Relaxed structures: GeSi7

Biaxial strain was applied to GeSi7 in the (10-10) plane. Positive strain is tensile. The atoms and the rest of the lattice relaxed, so that the only stress is the imposed one.

GeSi7 (P3m1), relaxed in OFR2 (VASP):
{"group": "P3m1", "cell": {"a": 3.838, "c": 12.687}, "sites": [["Ge", "1a", 0, 0, 0.2816], ["Si", "1a", 0, 0, 0.4712], ["Si", "1a", 0, 0, 0.7816], ["Si", "1a", 0, 0, 0.9678], ["Si", "1c", "2/3", "1/3", 0.0299], ["Si", "1c", "2/3", "1/3", 0.2156], ["Si", "1c", "2/3", "1/3", 0.533], ["Si", "1c", "2/3", "1/3", 0.7194]]}

GeSi7 (P3m1), -0.5% biaxial strain in the (10-10) plane, relaxed in r2SCAN (VASP):
{"group": "Cm", "cell": {"a": 6.679, "b": 3.829, "c": 12.662, "beta": 90.0}, "sites": [["Ge", "2a", 0.4997, 0.5, 0.2816], ["Si", "2a", 0.167, 0.5, 0.7194], ["Si", "2a", 0.167, 0.5, 0.5328], ["Si", "2a", 0.167, 0.5, 0.0299], ["Si", "2a", 0.167, 0.5, 0.2158], ["Si", "2a", 0.4997, 0.5, 0.7814], ["Si", "2a", 0.4997, 0.5, 0.4713], ["Si", "2a", 0.4997, 0.5, 0.9679]]}

GeSi7 (P3m1), -0.5% biaxial strain in the (10-10) plane, relaxed in PBEsol (Quantum ESPRESSO):
{"group": "Cm", "cell": {"a": 6.672, "b": 3.823, "c": 12.632, "beta": 90.0}, "sites": [["Ge", "2a", 0.4996, 0.5, 0.2816], ["Si", "2a", 0.167, 0.5, 0.2158], ["Si", "2a", 0.167, 0.5, 0.7195], ["Si", "2a", 0.167, 0.5, 0.5328], ["Si", "2a", 0.1671, 0.5, 0.0297], ["Si", "2a", 0.4996, 0.5, 0.4714], ["Si", "2a", 0.4996, 0.5, 0.7813], ["Si", "2a", 0.4997, 0.5, 0.9679]]}

GeSi7 (P3m1), -0.5% biaxial strain in the (10-10) plane, relaxed in LDA (GPAW):
{"group": "Cm", "cell": {"a": 6.641, "b": 3.805, "c": 12.578, "beta": 90.0}, "sites": [["Ge", "2a", 0.4995, 0.5, 0.2817], ["Si", "2a", 0.167, 0.5, 0.2157], ["Si", "2a", 0.167, 0.5, 0.5328], ["Si", "2a", 0.1671, 0.5, 0.7194], ["Si", "2a", 0.1671, 0.5, 0.0297], ["Si", "2a", 0.4996, 0.5, 0.4715], ["Si", "2a", 0.4997, 0.5, 0.7813], ["Si", "2a", 0.4997, 0.5, 0.9679]]}

GeSi7 (P3m1), -0.5% biaxial strain in the (10-10) plane, relaxed in OFR2 (VASP):
{"group": "Cm", "cell": {"a": 6.662, "b": 3.819, "c": 12.624, "beta": 90.0}, "sites": [["Ge", "2a", 0.4995, 0.5, 0.2815], ["Si", "2a", 0.1669, 0.5, 0.2158], ["Si", "2a", 0.167, 0.5, 0.0298], ["Si", "2a", 0.167, 0.5, 0.7195], ["Si", "2a", 0.1672, 0.5, 0.5329], ["Si", "2a", 0.4996, 0.5, 0.9679], ["Si", "2a", 0.4997, 0.5, 0.7815], ["Si", "2a", 0.4998, 0.5, 0.4712]]}

GeSi7 (P3m1), -1% biaxial strain in the (10-10) plane, relaxed in r2SCAN (VASP):
{"group": "Cm", "cell": {"a": 6.694, "b": 3.809, "c": 12.598, "beta": 90.0}, "sites": [["Ge", "2a", 0.4993, 0.5, 0.2815], ["Si", "2a", 0.1673, 0.5, 0.7195], ["Si", "2a", 0.1673, 0.5, 0.5327], ["Si", "2a", 0.1674, 0.5, 0.0298], ["Si", "2a", 0.1674, 0.5, 0.216], ["Si", "2a", 0.4993, 0.5, 0.7813], ["Si", "2a", 0.4993, 0.5, 0.4714], ["Si", "2a", 0.4993, 0.5, 0.968]]}

GeSi7 (P3m1), -1% biaxial strain in the (10-10) plane, relaxed in PBEsol (Quantum ESPRESSO):
{"group": "Cm", "cell": {"a": 6.689, "b": 3.804, "c": 12.569, "beta": 90.0}, "sites": [["Ge", "2a", 0.4991, 0.5, 0.2815], ["Si", "2a", 0.1674, 0.5, 0.2159], ["Si", "2a", 0.1674, 0.5, 0.7196], ["Si", "2a", 0.1674, 0.5, 0.5327], ["Si", "2a", 0.1675, 0.5, 0.0296], ["Si", "2a", 0.4993, 0.5, 0.4716], ["Si", "2a", 0.4993, 0.5, 0.7812], ["Si", "2a", 0.4993, 0.5, 0.968]]}

GeSi7 (P3m1), -1% biaxial strain in the (10-10) plane, relaxed in LDA (GPAW):
{"group": "Cm", "cell": {"a": 6.659, "b": 3.786, "c": 12.515, "beta": 90.01}, "sites": [["Ge", "2a", 0.499, 0.5, 0.2816], ["Si", "2a", 0.1674, 0.5, 0.2158], ["Si", "2a", 0.1675, 0.5, 0.5327], ["Si", "2a", 0.1675, 0.5, 0.7196], ["Si", "2a", 0.1676, 0.5, 0.0295], ["Si", "2a", 0.4992, 0.5, 0.4716], ["Si", "2a", 0.4993, 0.5, 0.7812], ["Si", "2a", 0.4993, 0.5, 0.968]]}

GeSi7 (P3m1), -1% biaxial strain in the (10-10) plane, relaxed in OFR2 (VASP):
{"group": "Cm", "cell": {"a": 6.678, "b": 3.8, "c": 12.561, "beta": 90.0}, "sites": [["Ge", "2a", 0.4989, 0.5, 0.2814], ["Si", "2a", 0.1671, 0.5, 0.2159], ["Si", "2a", 0.1673, 0.5, 0.0297], ["Si", "2a", 0.1674, 0.5, 0.7196], ["Si", "2a", 0.1677, 0.5, 0.5327], ["Si", "2a", 0.4993, 0.5, 0.9681], ["Si", "2a", 0.4994, 0.5, 0.7813], ["Si", "2a", 0.4996, 0.5, 0.4713]]}

GeSi7 (P3m1), -1.5% biaxial strain in the (10-10) plane, relaxed in r2SCAN (VASP):
{"group": "Cm", "cell": {"a": 6.71, "b": 3.79, "c": 12.534, "beta": 90.01}, "sites": [["Ge", "2a", 0.4989, 0.5, 0.2814], ["Si", "2a", 0.1677, 0.5, 0.7196], ["Si", "2a", 0.1677, 0.5, 0.5325], ["Si", "2a", 0.1678, 0.5, 0.0296], ["Si", "2a", 0.1678, 0.5, 0.2161], ["Si", "2a", 0.4989, 0.5, 0.4715], ["Si", "2a", 0.4989, 0.5, 0.7812], ["Si", "2a", 0.499, 0.5, 0.9681]]}

GeSi7 (P3m1), -1.5% biaxial strain in the (10-10) plane, relaxed in PBEsol (Quantum ESPRESSO):
{"group": "Cm", "cell": {"a": 6.71, "b": 3.785, "c": 12.505, "beta": 90.01}, "sites": [["Ge", "2a", 0.4985, 0.5, 0.2815], ["Si", "2a", 0.1679, 0.5, 0.5326], ["Si", "2a", 0.1679, 0.5, 0.216], ["Si", "2a", 0.1679, 0.5, 0.7197], ["Si", "2a", 0.1681, 0.5, 0.0293], ["Si", "2a", 0.4987, 0.5, 0.4718], ["Si", "2a", 0.4988, 0.5, 0.781], ["Si", "2a", 0.4989, 0.5, 0.9681]]}

GeSi7 (P3m1), -1.5% biaxial strain in the (10-10) plane, relaxed in LDA (GPAW):
{"group": "Cm", "cell": {"a": 6.68, "b": 3.767, "c": 12.452, "beta": 90.01}, "sites": [["Ge", "2a", 0.4984, 0.5, 0.2815], ["Si", "2a", 0.1679, 0.5, 0.2159], ["Si", "2a", 0.1679, 0.5, 0.5326], ["Si", "2a", 0.168, 0.5, 0.7197], ["Si", "2a", 0.1681, 0.5, 0.0293], ["Si", "2a", 0.4987, 0.5, 0.4718], ["Si", "2a", 0.4988, 0.5, 0.781], ["Si", "2a", 0.4989, 0.5, 0.9681]]}

GeSi7 (P3m1), -1.5% biaxial strain in the (10-10) plane, relaxed in OFR2 (VASP):
{"group": "Cm", "cell": {"a": 6.694, "b": 3.78, "c": 12.497, "beta": 90.01}, "sites": [["Ge", "2a", 0.4984, 0.5, 0.2813], ["Si", "2a", 0.1674, 0.5, 0.2161], ["Si", "2a", 0.1676, 0.5, 0.0296], ["Si", "2a", 0.1678, 0.5, 0.7197], ["Si", "2a", 0.1682, 0.5, 0.5325], ["Si", "2a", 0.4988, 0.5, 0.9682], ["Si", "2a", 0.499, 0.5, 0.7812], ["Si", "2a", 0.4994, 0.5, 0.4714]]}

GeSi7 (P3m1), -1.5% biaxial strain in the (10-10) plane, other dimensions held, relaxed in r2SCAN (VASP):
{"group": "Cm", "cell": {"a": 6.665, "b": 3.79, "c": 12.534, "beta": 90.0}, "sites": [["Ge", "2a", 0.4992, 0.5, 0.7185], ["Si", "2a", 0.1674, 0.5, 0.2806], ["Si", "2a", 0.1674, 0.5, 0.4674], ["Si", "2a", 0.1674, 0.5, 0.9703], ["Si", "2a", 0.1674, 0.5, 0.784], ["Si", "2a", 0.4992, 0.5, 0.2187], ["Si", "2a", 0.4993, 0.5, 0.5286], ["Si", "2a", 0.4993, 0.5, 0.032]]}

GeSi7 (P3m1), -1.5% biaxial strain in the (10-10) plane, other dimensions held, relaxed in PBEsol (Quantum ESPRESSO):
{"group": "Cm", "cell": {"a": 6.656, "b": 3.785, "c": 12.505, "beta": 90.0}, "sites": [["Ge", "2a", 0.499, 0.5, 0.7184], ["Si", "2a", 0.1674, 0.5, 0.7841], ["Si", "2a", 0.1675, 0.5, 0.2804], ["Si", "2a", 0.1675, 0.5, 0.4673], ["Si", "2a", 0.1675, 0.5, 0.9705], ["Si", "2a", 0.4992, 0.5, 0.2188], ["Si", "2a", 0.4992, 0.5, 0.5284], ["Si", "2a", 0.4993, 0.5, 0.032]]}

GeSi7 (P3m1), -1.5% biaxial strain in the (10-10) plane, other dimensions held, relaxed in LDA (GPAW):
{"group": "Cm", "cell": {"a": 6.624, "b": 3.767, "c": 12.452, "beta": 90.0}, "sites": [["Ge", "2a", 0.499, 0.5, 0.7183], ["Si", "2a", 0.1675, 0.5, 0.7842], ["Si", "2a", 0.1675, 0.5, 0.4673], ["Si", "2a", 0.1675, 0.5, 0.2804], ["Si", "2a", 0.1676, 0.5, 0.9705], ["Si", "2a", 0.4992, 0.5, 0.5283], ["Si", "2a", 0.4992, 0.5, 0.2188], ["Si", "2a", 0.4993, 0.5, 0.032]]}

GeSi7 (P3m1), -1.5% biaxial strain in the (10-10) plane, other dimensions held, relaxed in OFR2 (VASP):
{"group": "Cm", "cell": {"a": 6.647, "b": 3.78, "c": 12.497, "beta": 90.0}, "sites": [["Ge", "2a", 0.4988, 0.5, 0.7186], ["Si", "2a", 0.1671, 0.5, 0.7841], ["Si", "2a", 0.1674, 0.5, 0.9703], ["Si", "2a", 0.1675, 0.5, 0.2804], ["Si", "2a", 0.1678, 0.5, 0.4674], ["Si", "2a", 0.4992, 0.5, 0.0319], ["Si", "2a", 0.4993, 0.5, 0.2187], ["Si", "2a", 0.4996, 0.5, 0.5287]]}
